Computed properties of HfTa2ZrNbC5 (Imm2)

This crystal was built from HfTa2Nb2C5 (Imm2; itself made from TaC by substitution) by replacing 50% of the Nb by Zr in an ordered pattern.

Method
The geometry is from r2SCAN (our DFT code, 500 eV cutoff) under symmetry constraints. Values from PBEsol (our DFT code) and the machine-learned potential PET-OMAD-S follow a separate relaxation.

Computing times, on virtual CPUs of a shared Intel Xeon (Granite Rapids) server
Method | k-points | One run
r2SCAN (our DFT code) | 10×10×10 | 2.8 min on 4 CPUs
r2SCAN (VASP) | 10×10×10 | not given
PBEsol (our DFT code) | 10×10×10 | 2.5 min on 2 CPUs
r2SCAN+SOC (our DFT code) | 10×10×10 | 11 min on 4 CPUs
PET-OMAD-S | n/a | under 1 s on 1 CPU
One run is the wall time to compute the 10-atom cell from scratch, at fixed geometry with those k-points, plus any analysis of its bands, orbitals and charges, which differs between methods.

The density of states is a broadened average over interpolated bands, and can be 20% or more from the value at the Fermi level itself. The formation energy's elemental references include diamond-cubic C.

Properties
Property | Method and value
Formation energy (eV/atom) | r2SCAN gives −0.894, PBEsol gives −0.806, PET-OMAD-S gives −0.833
Volume per atom (Å³) | r2SCAN gives 11.74, PBEsol gives 11.51, PET-OMAD-S gives 11.50
Bulk modulus (GPa) | PET-OMAD-S gives 265
Density of states within 0.4 eV of E_F (states/eV per atom) | r2SCAN gives 0.28, PBEsol gives 0.29

It has no band gap in r2SCAN, and the states at the Fermi level are mainly Ta d, C p and Nb d.

Stability
At 0 K, PET-OMAD-S finds no imaginary vibration in a supercell of 80 atoms.

Structure
The crystal is orthorhombic (Imm2). Its primitive cell in JSON:
{"lattice_angstrom": [[-3.2136, 0.0, 0.0], [0.0, 4.5398, 0.0], [1.6068, -2.2699, -8.0486]], "species": ["C", "C", "C", "C", "C", "Zr", "Nb", "Hf", "Ta", "Ta"], "fractional": [[0.8018, 0.3018, 0.6036], [0.5971, 0.0971, 0.1942], [0.4044, 0.9044, 0.8089], [0.1946, 0.6946, 0.3892], [0.0014, 0.5014, 0.0028], [0.8017, 0.8017, 0.6034], [0.4022, 0.4022, 0.8043], [0.1992, 0.1992, 0.3985], [0.9996, 0.9996, 0.9991], [0.598, 0.598, 0.196]]}